Computed properties of Mg2ZnCdSn4O12 (Pm)

Mg2ZnCdSn4O12 was built from MgZnGe2O6 (Pmc21; itself made from MgSiO3 by substitution) by replacing Ge by Sn, then replacing 50% of the Zn by Cd in an ordered pattern.

The geometry is from PBE (VASP, 520 eV cutoff) under symmetry constraints. Single-point runs followed with the hybrid HSE06@PBE (GPAW). Values from the machine-learned potential SevenNet-0 follow a separate relaxation.

Computing times, on virtual CPUs of a shared server
Method | k-points | One run
PBE (VASP) | 3×4×4 | not given
r2SCAN (VASP) | 3×4×4 | not given
HSE06@PBE (GPAW) | 2×2×2 | 3.4 min on 6 CPUs
SevenNet-0 | n/a | under 1 s on 1 CPU
One run is the wall time to compute the 20-atom cell from scratch, at fixed geometry with those k-points, plus any analysis of its bands, orbitals and charges, which differs between methods.

data_Mg2ZnCdSn4O12
_symmetry_space_group_name_H-M 'Pm'
_symmetry_Int_Tables_number 6
_cell_length_a 5.402
_cell_length_b 7.928
_cell_length_c 5.493
_cell_angle_alpha 90
_cell_angle_beta 90.62
_cell_angle_gamma 90
loop_
_atom_site_label
_atom_site_fract_x
_atom_site_fract_y
_atom_site_fract_z
O1 0.9315 0.3283 0.1826
O2 0.4152 0.2069 0.3281
O3 0.0727 0.3245 0.681
O4 0.5833 0.1829 0.8267
O5 0.8446 0 0.4016
O6 0.3896 0.5 0.0739
O7 0.1243 0 0.9403
O8 0.6167 0.5 0.5875
Mg1 0.7524 0.5 0.9582
Mg2 0.2516 0.5 0.4508
Cd1 0.2515 0 0.5412
Zn1 0.7595 0 0.0232
Sn1 0.2519 0.2553 0.9976
Sn2 0.7501 0.2551 0.4955

Band gap (eV): PBE gives 1.37, HSE06@PBE gives 2.88
Formation energy (eV/atom): PBE gives −1.722, SevenNet-0 gives −1.762
Volume per atom (Å³): PBE gives 11.76, SevenNet-0 gives 11.78
Harmonic-mean electron mass (m_e): PBE gives 0.206

In PBE the gap is nearly direct; the valence edge is mainly O p; the conduction edge is mainly Sn s and O s.

At 0 K, SevenNet-0 finds it unstable, with imaginary vibration at the zone centre (down to 93i cm⁻¹).